Relaxed structures: BeZnTe2

Biaxial strain was applied to BeZnTe2 in the (0001) plane. Positive strain is tensile. The atoms and the rest of the lattice relaxed, so that the only stress is the imposed one.

BeZnTe2 (P3m1), relaxed in r2SCAN (VASP):
{"group": "P3m1", "cell": {"a": 4.149, "c": 6.869}, "sites": [["Be", "1b", "1/3", "2/3", 0.4952], ["Te", "1a", 0, 0, 0.3829], ["Te", "1b", "1/3", "2/3", 0.8529], ["Zn", "1a", 0, 0, 0.9997]]}

BeZnTe2 (P3m1), -0.75% biaxial strain in the (0001) plane, relaxed in r2SCAN (VASP):
{"group": "P3m1", "cell": {"a": 4.118, "c": 6.89}, "sites": [["Be", "1b", "1/3", "2/3", 0.4955], ["Te", "1a", 0, 0, 0.3824], ["Te", "1b", "1/3", "2/3", 0.8519], ["Zn", "1a", 0, 0, 0.0008]]}

BeZnTe2 (P3m1), -0.75% biaxial strain in the (0001) plane, relaxed in PBEsol (VASP):
{"group": "P3m1", "cell": {"a": 4.085, "c": 6.835}, "sites": [["Be", "1b", "1/3", "2/3", 0.4948], ["Te", "1a", 0, 0, 0.3833], ["Te", "1b", "1/3", "2/3", 0.8511], ["Zn", "1a", 0, 0, 0.0015]]}

BeZnTe2 (P3m1), -1.5% biaxial strain in the (0001) plane, relaxed in r2SCAN (VASP):
{"group": "P3m1", "cell": {"a": 4.087, "c": 6.911}, "sites": [["Be", "1b", "1/3", "2/3", 0.4959], ["Te", "1a", 0, 0, 0.3819], ["Te", "1b", "1/3", "2/3", 0.8509], ["Zn", "1a", 0, 0, 0.0019]]}

BeZnTe2 (P3m1), -1.5% biaxial strain in the (0001) plane, relaxed in PBEsol (VASP):
{"group": "P3m1", "cell": {"a": 4.054, "c": 6.859}, "sites": [["Be", "1b", "1/3", "2/3", 0.4953], ["Te", "1a", 0, 0, 0.3827], ["Te", "1b", "1/3", "2/3", 0.85], ["Zn", "1a", 0, 0, 0.0028]]}

BeZnTe2 (P3m1), -2.25% biaxial strain in the (0001) plane, relaxed in r2SCAN (VASP):
{"group": "P3m1", "cell": {"a": 4.056, "c": 6.932}, "sites": [["Be", "1b", "1/3", "2/3", 0.4963], ["Te", "1a", 0, 0, 0.3814], ["Te", "1b", "1/3", "2/3", 0.8499], ["Zn", "1a", 0, 0, 0.0031]]}

BeZnTe2 (P3m1), -2.25% biaxial strain in the (0001) plane, relaxed in PBEsol (VASP):
{"group": "P3m1", "cell": {"a": 4.023, "c": 6.884}, "sites": [["Be", "1b", "1/3", "2/3", 0.4958], ["Te", "1a", 0, 0, 0.382], ["Te", "1b", "1/3", "2/3", 0.8488], ["Zn", "1a", 0, 0, 0.0041]]}

BeZnTe2 (P3m1), -2.25% biaxial strain in the (0001) plane, other dimensions held, relaxed in r2SCAN (VASP):
{"group": "P3m1", "cell": {"a": 4.056, "c": 6.869}, "sites": [["Be", "1b", "1/3", "2/3", 0.4957], ["Te", "1a", 0, 0, 0.382], ["Te", "1b", "1/3", "2/3", 0.8504], ["Zn", "1a", 0, 0, 0.0026]]}

BeZnTe2 (P3m1), -2.25% biaxial strain in the (0001) plane, other dimensions held, relaxed in PBEsol (VASP):
{"group": "P3m1", "cell": {"a": 4.023, "c": 6.812}, "sites": [["Be", "1b", "1/3", "2/3", 0.495], ["Te", "1a", 0, 0, 0.3828], ["Te", "1b", "1/3", "2/3", 0.8494], ["Zn", "1a", 0, 0, 0.0035]]}
